Mn2CuIn (F-43m)

This crystal was modelled from Mn2CoIn (F-43m) by replacing Co by Cu.

How was it computed?
The geometry is from PBEsol (VASP, 500 eV cutoff) under symmetry constraints. Single-point runs followed with MS-PBEl (VASP). Values from the machine-learned potential SevenNet-l3i5 follow a separate relaxation.

Computing times, on virtual CPUs of a shared AMD EPYC server
Method | k-points | One run
PBEsol (VASP) | 11×11×11 | not given
MS-PBEl (VASP) | 11×11×11 | not given
SevenNet-l3i5 | n/a | under 1 s on 1 CPU
PBEsol+DMFT (w2dynamics) | 18×18×18 | 11 min on 8 CPUs
One run is the wall time to compute the 4-atom cell from scratch, at fixed geometry with those k-points, plus any analysis of its bands, orbitals and charges, which differs between methods. DMFT's k-points and times are for primitive cells, which can have fewer atoms, and one run covers its bands and all the iterations of its loop.

The formation energy's elemental references include antiferromagnetic fcc Mn. The Fermi velocity is from interpolated bands, which at times puts it 10 to 20% too low. MS-PBEl is a meta-GGA “made simple”, meant for molecules on metals. The density of states is a broadened average over interpolated bands, and can be 20% or more from the value at the Fermi level itself. Bulk Mn2CuIn was computed with one antiparallel order, which can lower its symmetry. At its relaxed geometry under PBEsol, the parallel order ends about 360 meV per magnetic atom higher, and no other order was tried.

Where are the atoms?
The crystal is cubic (F-43m). Its primitive cell in POSCAR format:
Mn2CuIn
1.0
-2.1575 -2.1575 3.0512
0 -4.315 0
2.1575 -2.1575 3.0512
Mn Cu In
2 1 1
Direct
0 0 0
0.75 0.75 0.75
0.5 0.5 0.5
0.25 0.25 0.25

What is known of its stability?
At 0 K, SevenNet-l3i5 finds a vibration that is very soft or unstable. In PBEsol it is unstable against its elements.

What does the calculation predict?
Property | PBEsol | SevenNet-l3i5 | MS-PBEl
Formation energy (eV/atom) | 0.182 | 0.270 | n/a
Spin moment per atom (μB) | 0.07 | n/a | 0.05
Volume per atom (Å³) | 14.20 | 14.83 | n/a
Bulk modulus (GPa) | n/a | 58 | n/a
Density of states at E_F (states/eV per atom) | 0.60 | n/a | 0.50
Mean Fermi velocity (10⁵ m/s) | 2.9 | n/a | 4.2

It has no band gap in PBEsol, and the states at the Fermi level are mainly Mn d. Dynamical mean-field theory (PBEsol+DMFT in w2dynamics; U = 6 eV and J = 0.76 eV on Mn d) describes the paramagnet at 600 K. Such results depend on U and J. The paramagnet is a bad metal, in which d electrons of Mn scatter too strongly to form quasiparticles, so it has no mass enhancement. It has unscreened d moments of up to 3.4 μB.